Tl2InSbS4 (P-42m)

This crystal was built from Tl3SbS4 (I-43m; itself made from Tl3NbSe4 by substitution) by replacing 33.3% of the Tl by In in an ordered pattern, then rearranging the In and Tl atoms into a pattern of space group P-42m.

How was it computed?
The geometry is from PBE (VASP, 450 eV cutoff) under symmetry constraints. Single-point runs followed with the hybrid PBE0 (VASP).

Computing times, on virtual CPUs of a shared server
Method | k-points | One run
PBE (VASP) | 3×3×3 | 5.2 min on 1 CPU
r2SCAN (VASP) | 3×3×3 | 6.8 min on 2 CPUs
PBE0 (VASP) | 2×2×2 | 5.9 min on 8 CPUs
One run is the wall time to compute the 16-atom cell from scratch, at fixed geometry with those k-points, plus any analysis of its bands, orbitals and charges, which differs between methods.

A machine-learned potential finds that this structure, once disturbed, distorts and gains at least 12 meV per atom. The PBE0 k-mesh misses a band edge, which was reached by a step of 0.22 eV along the PBE bands. Spin-orbit coupling is left out of the properties listed below, though the crystal holds Tl. The formation energy's elemental references include the S8 molecule.

Where are the atoms?
data_Tl2InSbS4
_symmetry_space_group_name_H-M 'P-42m'
_symmetry_Int_Tables_number 111
_cell_length_a 7.838
_cell_length_b 7.838
_cell_length_c 7.873
_cell_angle_alpha 90
_cell_angle_beta 90
_cell_angle_gamma 90
loop_
_atom_site_label
_atom_site_fract_x
_atom_site_fract_y
_atom_site_fract_z
S1 0.175 0.175 0.3251
S2 0.3241 0.6759 0.1727
Sb1 0.5 0.5 0
Sb2 0 0 0.5
In1 0 0.5 0
Tl1 0 0.5 0.5
Tl2 0.5 0.5 0.5
Tl3 0 0 0

What is known of its stability?
At 0 K, local-orbital LDA in the program CP2K finds it unstable, with imaginary vibration at the zone centre (down to 53i cm⁻¹).

What does the calculation predict?
Property | PBE | PBE0
Band gap (eV) | 0.99 | 2.36
Formation energy (eV/atom) | −0.232 | n/a
Volume per atom (Å³) | 30.23 | n/a
Harmonic-mean electron mass (m_e) | 0.407 | n/a

In PBE the gap is indirect; the valence edge is mainly S p and In s; the conduction edge is mainly S p and Sb s. Local-orbital LDA in the program CP2K disagrees on the volume per atom, giving 25.89 Å³. The machine-learned potential PET-OMAD-S disagrees on the volume per atom, giving 26.90 Å³.